Monoclinic NbMoCr2C2 from first principles

NbMoCr2C2 was derived from WMoCr2C2 (Pm; itself made from W2C by substitution) by replacing W by Nb.

Method
Our DFT code relaxed the cell in r2SCAN, with our DFT code's soft PAW datasets, plane waves to 500 eV, Gaussian smearing of 0.1 eV. A copy was also relaxed with the hybrid HSE03 (our DFT code) and PBEsol (our DFT code).

Computing times, on virtual CPUs of a shared AMD EPYC server
Method | k-points | One run
r2SCAN (our DFT code) | 9×14×8 | 2.4 min on 1 CPU
PBEsol (our DFT code) | 9×14×8 | 81 s on 1 CPU
rMS-RPBEl (VASP) | 9×14×8 | not given
r2SCAN (our DFT code, second run) | 9×14×8 | 87 s on 1 CPU
HSE03 (our DFT code) | 7×11×7 | 78 s on 4 CPUs
One run is the wall time to compute the 6-atom cell from scratch, at fixed geometry with those k-points, plus any analysis of its bands, orbitals and charges, which differs between methods.

The properties listed below are for a state with no moment on Cr. The formation energy's elemental references include diamond-cubic C. HSE03 tends to make a metal's bands too wide and its moments too large, so a GGA is often nearer to measurement. HSE03 is the screened hybrid HSE with about the range that was first printed for it, which is shorter than HSE06's. The density of states is a broadened average over interpolated bands, and can be 20% or more from the value at the Fermi level itself.

Properties
Formation energy (eV/atom): r2SCAN gives −0.130, PBEsol gives −0.233
Volume per atom (Å³): r2SCAN gives 11.47, HSE03 gives 11.25, PBEsol gives 11.28
Bulk modulus (GPa): r2SCAN gives 276, PBEsol gives 282
Density of states at E_F (states/eV per atom): r2SCAN gives 0.76, HSE03 gives 0.59, PBEsol gives 0.76

It has no band gap in r2SCAN, and the states at the Fermi level are mainly Cr d. It has none in HSE03 either.

Stability
At 0 K, PBEsol finds no imaginary vibration at the zone centre.

Structure
data_NbMoCr2C2
_symmetry_space_group_name_H-M 'Pm'
_symmetry_Int_Tables_number 6
_cell_length_a 4.624
_cell_length_b 2.944
_cell_length_c 5.077
_cell_angle_alpha 90
_cell_angle_beta 95.15
_cell_angle_gamma 90
loop_
_atom_site_label
_atom_site_fract_x
_atom_site_fract_y
_atom_site_fract_z
C1 0.9908 0 0.0035
C2 0.505 0.5 0.4953
Cr1 0.7477 0 0.6514
Cr2 0.2521 0 0.3456
Mo1 0.751 0.5 0.168
Nb1 0.2534 0.5 0.8362